Relaxed structures: Ta3CN2

In Ta3CN2, one N atom in 12 (site 1 of 2) was replaced by O or P. All runs used one cell of 36 atoms, in which the atoms and the lattice relaxed.

O substituting for N (site 1 of 2) in Ta3CN2 (Cm), 1 in 12, relaxed in PBEsol:
36
Lattice="2.6129 4.4341 5.7077 2.6129 -4.4341 5.7077 7.6828 0 -0.0462" pbc="T T T"
O 3.279 0 0.602
Ta 1.055 0 0.96
C 1.6 -1.47 2.521
C 5.428 0 2.501
C 1.6 1.47 2.521
Ta 7.066 -1.475 2.818
Ta 7.066 1.475 2.818
Ta 3.222 0 2.869
N 7.569 -2.959 4.43
N 3.736 -1.475 4.447
N 7.578 0 4.423
N 3.736 1.475 4.447
N 7.569 2.959 4.43
Ta 5.37 -2.94 4.712
Ta 9.217 -1.477 4.71
Ta 5.38 0 4.733
Ta 9.217 1.477 4.71
Ta 5.37 2.94 4.712
N 9.728 -2.957 6.292
N 5.894 -1.487 6.309
N 9.733 0 6.291
N 5.894 1.487 6.309
N 9.728 2.957 6.292
Ta 7.554 -2.94 6.647
Ta 7.538 0 6.638
Ta 7.554 2.94 6.647
Ta 3.697 -1.479 6.663
Ta 3.697 1.479 6.663
C 8.049 -1.48 8.212
C 4.208 0 8.235
C 8.049 1.48 8.212
Ta 5.834 -1.479 8.546
Ta 9.678 0 8.525
Ta 5.834 1.479 8.546
N 6.35 0 10.157
Ta 11.827 0 10.415

P substituting for N (site 1 of 2) in Ta3CN2 (Cm), 1 in 12, relaxed in PBEsol:
36
Lattice="2.623 4.4754 5.7531 2.623 -4.4754 5.7531 7.7422 0 -0.0602" pbc="T T T"
P 3.302 0 0.616
Ta 0.984 0 0.986
C 5.493 0 2.538
C 1.593 -1.496 2.558
C 1.593 1.496 2.558
Ta 7.124 -1.486 2.841
Ta 7.124 1.486 2.841
Ta 3.23 0 2.969
N 7.637 -2.962 4.436
N 7.637 2.962 4.436
N 3.743 -1.492 4.499
N 7.633 0 4.455
N 3.743 1.492 4.499
Ta 5.393 -2.902 4.696
Ta 9.28 -1.489 4.733
Ta 9.28 1.489 4.733
Ta 5.393 2.902 4.696
Ta 5.423 0 4.774
N 9.801 -2.967 6.317
N 9.802 0 6.332
N 9.801 2.967 6.317
N 5.931 -1.468 6.355
N 5.931 1.468 6.355
Ta 7.659 -2.906 6.687
Ta 3.711 -1.49 6.72
Ta 7.588 0 6.679
Ta 3.711 1.49 6.72
Ta 7.659 2.906 6.687
C 8.103 -1.471 8.267
C 4.22 0 8.293
C 8.103 1.471 8.267
Ta 5.851 -1.484 8.602
Ta 9.737 0 8.577
Ta 5.851 1.484 8.602
N 6.333 0 10.199
Ta 11.895 0 10.465
